Relaxed structures: Ba2Pd6GeAs

In Ba2Pd6GeAs, every Ge atom was replaced by Si or Ga. Each began in the structure of Ba2Pd6GeAs, and the atoms and the lattice relaxed within its symmetry.

Ba2Pd6GeAs (R-3m), relaxed in HSE06:
{"group": "R-3m", "cell": {"a": 6.714, "c": 16.793}, "sites": [["As", "3b", 0, 0, 0.5], ["Ba", "6c", 0, 0, 0.2816], ["Ge", "3a", 0, 0, 0], ["Pd", "18h", 0.0567, 0.5283, 0.7784]]}

Ba2Pd6GeAs (R-3m), relaxed in HSE12s+SOC:
{"group": "R-3m", "cell": {"a": 6.707, "c": 16.795}, "sites": [["As", "3b", 0, 0, 0.5], ["Ba", "6c", 0, 0, 0.2806], ["Ge", "3a", 0, 0, 0], ["Pd", "18h", 0.0558, 0.5279, 0.7778]]}

Ba2Pd6SiAs (R-3m), relaxed in HSE06:
{"group": "R-3m", "cell": {"a": 6.717, "c": 16.426}, "sites": [["As", "3b", 0, 0, 0.5], ["Ba", "6c", 0, 0, 0.2818], ["Pd", "18h", 0.0589, 0.5295, 0.7761], ["Si", "3a", 0, 0, 0]]}

Ba2Pd6GaAs (R-3m), relaxed in PBEsol:
{"group": "R-3m", "cell": {"a": 6.614, "c": 16.88}, "sites": [["As", "3b", 0, 0, 0.5], ["Ba", "6c", 0, 0, 0.2841], ["Ga", "3a", 0, 0, 0], ["Pd", "18h", 0.0609, 0.5305, 0.7819]]}

Ba2Pd6GaAs (R-3m), relaxed in HSE06:
{"group": "R-3m", "cell": {"a": 6.658, "c": 17.264}, "sites": [["As", "3b", 0, 0, 0.5], ["Ba", "6c", 0, 0, 0.2791], ["Ga", "3a", 0, 0, 0], ["Pd", "18h", 0.0575, 0.5287, 0.7789]]}

Ba2Pd6GaAs (R-3m), relaxed in HSE12s+SOC:
{"group": "R-3m", "cell": {"a": 6.657, "c": 17.241}, "sites": [["As", "3b", 0, 0, 0.5], ["Ba", "6c", 0, 0, 0.2783], ["Ga", "3a", 0, 0, 0], ["Pd", "18h", 0.0568, 0.5284, 0.7786]]}
